Relaxed structures: Zn2SeTe

The amount of Al in Zn2SeTe was varied, by putting it in place of one Zn atom (next to 1 Se and 3 Te) in cells of 36, 16 and 8 atoms. In each cell the atoms and the lattice relaxed.

Zn2SeTe (P3m1), relaxed in MS2 (GPAW):
{"group": "P3m1", "cell": {"a": 4.139, "c": 6.802}, "sites": [["Se", "1b", "1/3", "2/3", 0.3756], ["Te", "1c", "2/3", "1/3", 0.8726], ["Zn", "1b", "1/3", "2/3", 0.0155], ["Zn", "1c", "2/3", "1/3", 0.4863]]}

Al substituting for Zn (next to 1 Se and 3 Te) in Zn2SeTe (P3m1), 5.56% Al, relaxed in r2SCAN (VASP):
{"group": "R3m", "cell": {"a": 12.561, "c": 20.486}, "sites": [["Al", "3a", 0, 0, 0.1051], ["Se", "3a", 0, 0, 0.3182], ["Se", "3a", 0, 0, 0.652], ["Se", "3a", 0, 0, 0.9874], ["Se", "18c", 0.0007, 0.3339, 0.3182], ["Te", "9b", 0.1108, 0.2217, 0.8208], ["Te", "9b", 0.1109, 0.2219, 0.4866], ["Te", "9b", 0.111, 0.5555, 0.8196], ["Zn", "3a", 0, 0, 0.4381], ["Zn", "3a", 0, 0, 0.7718], ["Zn", "9b", 0.108, 0.554, 0.6179], ["Zn", "9b", 0.1107, 0.2213, 0.6168], ["Zn", "9b", 0.111, 0.2221, 0.2857], ["Zn", "18c", 0.0034, 0.336, 0.4376]]}

Al substituting for Zn (next to 1 Se and 3 Te) in Zn2SeTe (P3m1), 5.56% Al, relaxed in PBE (GPAW):
{"group": "R3m", "cell": {"a": 12.683, "c": 20.686}, "sites": [["Al", "3a", 0, 0, 0.7719], ["Se", "3a", 0, 0, 0.3185], ["Se", "3a", 0, 0, 0.654], ["Se", "3a", 0, 0, 0.9849], ["Se", "18c", 0.0007, 0.334, 0.9849], ["Te", "9b", 0.1108, 0.2215, 0.4874], ["Te", "9b", 0.111, 0.2219, 0.1531], ["Te", "9b", 0.111, 0.5555, 0.4863], ["Zn", "3a", 0, 0, 0.105], ["Zn", "3a", 0, 0, 0.4385], ["Zn", "9b", 0.1077, 0.5539, 0.2844], ["Zn", "9b", 0.1108, 0.2215, 0.2832], ["Zn", "9b", 0.111, 0.222, 0.9523], ["Zn", "18c", 0.0033, 0.336, 0.1046]]}

Al substituting for Zn (next to 1 Se and 3 Te) in Zn2SeTe (P3m1), 12.5% Al, relaxed in r2SCAN (VASP):
16
Lattice="-4.1991 -0.006 -6.8484 4.1991 -0.006 -6.8484 -4.1991 -7.2778 -0.0064" pbc="T T T"
Se -4.199 -4.859 -11.151
Se -2.094 -1.233 -11.096
Zn -2.074 -6.097 -10.453
Zn 0 -2.447 -10.419
Te -6.287 -6.072 -7.726
Te -2.111 -6.072 -7.726
Te -4.199 -2.434 -7.738
Te 0 -2.402 -7.705
Zn -4.199 -4.819 -6.687
Al 0 -4.848 -6.726
Zn -2.143 -1.234 -6.685
Zn 2.143 -1.234 -6.685
Se -4.199 -4.855 -4.25
Se -2.105 -1.227 -4.247
Zn -2.125 -6.091 -3.605
Zn 0 -2.401 -3.576

Al substituting for Zn (next to 1 Se and 3 Te) in Zn2SeTe (P3m1), 12.5% Al, relaxed in PBE (GPAW):
16
Lattice="-4.2377 -0.0017 -6.923 4.2377 -0.0017 -6.923 -4.2377 -7.3461 -0.0018" pbc="T T T"
Se -4.238 -4.903 -11.266
Se -2.115 -1.238 -11.218
Zn -2.091 -6.147 -10.552
Zn 0 -2.458 -10.528
Te -6.34 -6.129 -7.806
Te -2.136 -6.129 -7.806
Te -4.238 -2.449 -7.821
Te 0 -2.418 -7.79
Zn -4.238 -4.854 -6.762
Al 0 -4.891 -6.802
Zn -2.16 -1.24 -6.761
Zn 2.16 -1.24 -6.761
Se -4.238 -4.896 -4.295
Se -2.123 -1.236 -4.295
Zn -2.147 -6.146 -3.629
Zn 0 -2.424 -3.611

Al substituting for Zn (next to 1 Se and 3 Te) in Zn2SeTe (P3m1), 25% Al, relaxed in r2SCAN (VASP):
8
Lattice="4.2944 0 0 -2.1472 3.719 0 0 0 13.2724" pbc="T T T"
Al 0 2.479 0.151
Se 0 2.479 2.534
Zn 2.147 1.24 3.153
Te 2.147 1.24 5.822
Zn 0 2.479 6.729
Se 0 2.479 9.206
Zn 2.147 1.24 9.676
Te 2.147 1.24 12.502

Al substituting for Zn (next to 1 Se and 3 Te) in Zn2SeTe (P3m1), 25% Al, relaxed in PBE (GPAW):
8
Lattice="4.3307 0 0 -2.1654 3.7505 0 0 0 13.4368" pbc="T T T"
Al 0 2.5 0.158
Se 0 2.5 2.57
Zn 2.165 1.25 3.193
Te 2.165 1.25 5.89
Zn 0 2.5 6.81
Se 0 2.5 9.314
Zn 2.165 1.25 9.794
Te 2.165 1.25 12.659

Al substituting for Zn (next to 1 Se and 3 Te) in Zn2SeTe (P3m1), 25% Al, relaxed in PBEsol (VASP):
8
Lattice="4.2693 0 0 -2.1347 3.6973 0 0 0 13.1752" pbc="T T T"
Al 0 2.465 0.157
Se 0 2.465 2.542
Zn 2.135 1.232 3.124
Te 2.135 1.232 5.783
Zn 0 2.465 6.682
Se 0 2.465 9.146
Zn 2.135 1.232 9.588
Te 2.135 1.232 12.385

Al substituting for Zn (next to 1 Se and 3 Te) in Zn2SeTe (P3m1), 25% Al, relaxed in MS2 (GPAW):
8
Lattice="4.2746 0 0 -2.1373 3.7019 0 0 0 13.1371" pbc="T T T"
Al 0 2.468 0.147
Se 0 2.468 2.525
Zn 2.137 1.234 3.117
Te 2.137 1.234 5.773
Zn 0 2.468 6.655
Se 0 2.468 9.124
Zn 2.137 1.234 9.566
Te 2.137 1.234 12.358
